CrRu2ZnGa (Pmmn)

CrRu2ZnGa was modelled from CrRu2Zn2 (I4/mmm) by making a 2 + 2 superlattice of Zn and Ga (100) planes (on the ordered crystal's own axes).

How was it computed?
We optimised the atoms and lattice with plane-wave r2SCAN in our DFT code, keeping the symmetry. For comparison we relaxed it with PBEsol (our DFT code).

Computing times, on virtual CPUs of a shared AMD EPYC server
Method | k-points | One run
r2SCAN (our DFT code) | 12×6×2 | 5.4 min on 4 CPUs
r2SCAN (VASP) | 12×6×2 | not given
PBEsol (our DFT code) | 12×6×2 | 4 min on 2 CPUs
r2SCAN (our DFT code, second run) | 12×6×2 | 1.8 min on 4 CPUs
PBEsol+DMFT (w2dynamics) | 12×6×2 | not given
One run is the wall time to compute the 20-atom cell from scratch, at fixed geometry with those k-points, plus any analysis of its bands, orbitals and charges, which differs between methods. DMFT's k-points and times are for primitive cells, which can have fewer atoms, and one run covers its bands and all the iterations of its loop.

r2SCAN tends to overstate a metal's moments. Bulk CrRu2ZnGa (2 + 2 superlattice) was computed with parallel spins. At its relaxed geometry under PBEsol, the lower of two antiparallel starts ends within 15 meV per magnetic atom, so the true order is left open. That test may not hold for r2SCAN, which finds much larger moments.

Where are the atoms?
The crystal is orthorhombic (Pmmn). Its primitive cell in extended XYZ format, in Å:
20
Lattice="0 3 0 0 0 6.0149 14.8507 0 0" pbc="T T T"
Cr 0 0 0.05
Cr 0 0 2.967
Cr 7.425 1.5 1.454
Cr 7.425 1.5 4.551
Ga 11.914 0 5.954
Ga 4.488 1.5 1.565
Ga 2.937 0 5.954
Ga 10.362 1.5 1.565
Zn 11.912 0 3.064
Zn 4.487 1.5 4.455
Zn 2.939 0 3.064
Zn 10.364 1.5 4.455
Ru 8.953 0 0.022
Ru 8.847 0 2.986
Ru 1.528 1.5 1.481
Ru 1.422 1.5 4.532
Ru 5.897 0 0.022
Ru 6.003 0 2.986
Ru 13.323 1.5 1.481
Ru 13.429 1.5 4.532

What is known of its stability?
At 0 K, PBEsol finds no imaginary vibration at the zone centre.

What does the calculation predict?
Method | Formation energy (eV/atom) | Spin moment per atom (μB) | Volume per atom (Å³)
r2SCAN | −0.086 | 0.27 | 13.40
PBEsol | −0.066 | 0.22 | 13.13

It has no band gap in r2SCAN, and the states at the Fermi level are mainly Ru d and Cr d. The hybrid HSE06 in our DFT code has no result, as its electronic state failed the program's own checks. Dynamical mean-field theory (PBEsol+DMFT in w2dynamics; U = 4.5 eV and J = 0.7 eV on Cr d; U = 4.7 eV and J = 0.62 eV on Ru d) describes the paramagnet at 600 K. Such results depend on U and J. The paramagnet is a metal whose quasiparticles are damped, so its mass enhancement is rough. It has a mass enhancement of 2.0 and unscreened d moments of up to 1.2 μB.